Relaxed structures: Au2ClF3

Shear strain was applied to Au2ClF3 between [001] and [010]. The strain is the decrease of the right angle between them, in hundredths of a radian. Indices refer to the conventional cell of the ordered crystal (C2). Only the atoms relaxed in the strained cells.

Au2ClF3 (C2), +1.8% shear strain between [001] and [010], relaxed in r2SCAN+D3(BJ):
6
Lattice="-0.3782 -3.1953 -3.0254 -0.3211 3.1893 -3.0252 5.3508 0.0485 0.0266" pbc="T T T"
Cl 0.844 -0.654 -4.586
F 3.528 0.887 -4.561
Au 2.443 -0.026 -2.936
F 1.055 -0.829 -1.511
F 3.841 0.736 -1.406
Au 5.269 0.041 -0.033

Au2ClF3 (C2), +1.8% shear strain between [001] and [010], relaxed in rVV10:
6
Lattice="-0.3655 -3.214 -3.0711 -0.3077 3.2079 -3.0712 5.4187 0.0487 -0.004" pbc="T T T"
Cl 0.851 -0.715 -4.609
F 3.557 0.904 -4.634
Au 2.476 0.001 -2.996
F 1.161 -0.863 -1.529
F 3.91 0.792 -1.528
Au 5.328 0.037 -0.073

Au2ClF3 (C2), +3.6% shear strain between [001] and [010], relaxed in r2SCAN+D3(BJ):
6
Lattice="-0.4068 -3.1984 -3.0256 -0.2926 3.1862 -3.025 5.3508 0.0969 0.0266" pbc="T T T"
Cl 0.839 -0.655 -4.583
F 3.521 0.933 -4.578
Au 2.447 -0.008 -2.935
F 1.046 -0.826 -1.502
F 3.856 0.772 -1.405
Au 5.271 0.093 -0.031

Au2ClF3 (C2), +3.6% shear strain between [001] and [010], relaxed in rVV10:
6
Lattice="-0.3944 -3.2171 -3.0711 -0.2787 3.2049 -3.0712 5.4187 0.0975 -0.004" pbc="T T T"
F 3.553 0.943 -4.655
Cl 0.85 -0.711 -4.608
Au 2.481 0.018 -2.993
F 1.141 -0.856 -1.521
F 3.925 0.827 -1.523
Au 5.332 0.089 -0.069

Au2ClF3 (C2), +5.4% shear strain between [001] and [010], relaxed in r2SCAN+D3(BJ):
6
Lattice="-0.4353 -3.2014 -3.0257 -0.264 3.1832 -3.0249 5.3508 0.1454 0.0266" pbc="T T T"
Cl 0.83 -0.655 -4.574
F 3.51 0.977 -4.595
Au 2.449 0.013 -2.934
F 1.045 -0.823 -1.49
F 3.873 0.808 -1.411
Au 5.273 0.143 -0.029

Au2ClF3 (C2), +5.4% shear strain between [001] and [010], relaxed in rVV10:
6
Lattice="-0.4233 -3.2201 -3.0711 -0.2498 3.2018 -3.0712 5.4187 0.1462 -0.004" pbc="T T T"
F 3.549 0.985 -4.674
Cl 0.847 -0.708 -4.605
Au 2.486 0.036 -2.991
F 1.126 -0.85 -1.513
F 3.939 0.863 -1.521
Au 5.335 0.14 -0.066
